Computed properties of SmTiO2S (P4/mmm)

This crystal was modelled from LaTiO2S (P4/mmm; itself made from LaTiO3 by substitution) by replacing La by Sm.

VASP relaxed the cell in PBE, with PBE PAW potentials (O, S, Ti_sv, Sm), a 520 eV cutoff, Gaussian smearing of 0.1 eV. A copy was also relaxed with the machine-learned potential MACE-MPA-0.

Computing times, on virtual CPUs of a shared server
Method | k-points | One run
PBE (VASP) | 10×10×8 | 4.6 min on 4 CPUs
MACE-MPA-0 | n/a | under 1 s on 1 CPU
One run is the wall time to compute the 5-atom cell from scratch, at fixed geometry with those k-points, plus any analysis of its bands, orbitals and charges, which differs between methods.

A machine-learned potential finds that this structure, once disturbed, distorts and gains at least 224 meV per atom. The density of states is a broadened average over interpolated bands, and can be 20% or more from the value at the Fermi level itself. The formation energy's elemental references include the S8 molecule. PBE: Without U the 4f levels lie too near the Fermi level. The spins were started parallel, and another order may lie lower.

Property | PBE | MACE-MPA-0
Formation energy (eV/atom) | −2.505 | −2.523
Spin moment per atom (μB) | 1.15 | n/a
Volume per atom (Å³) | 15.22 | 14.84
Bulk modulus (GPa) | n/a | 148
Density of states at E_F (states/eV per atom) | 1.60 | n/a

It has no band gap in PBE, and the states at the Fermi level are mainly Sm f.

At 0 K, MACE-MPA-0 finds it unstable, with imaginary vibration at the zone centre (down to 193i cm⁻¹).

The crystal is tetragonal (P4/mmm). Its primitive cell in extended XYZ format, in Å:
5
Lattice="3.9618 0 0 0 3.9618 0 0 0 4.8486" pbc="T T T"
O 0 1.981 2.424
O 1.981 0 2.424
S 1.981 1.981 0
Ti 1.981 1.981 2.424
Sm 0 0 0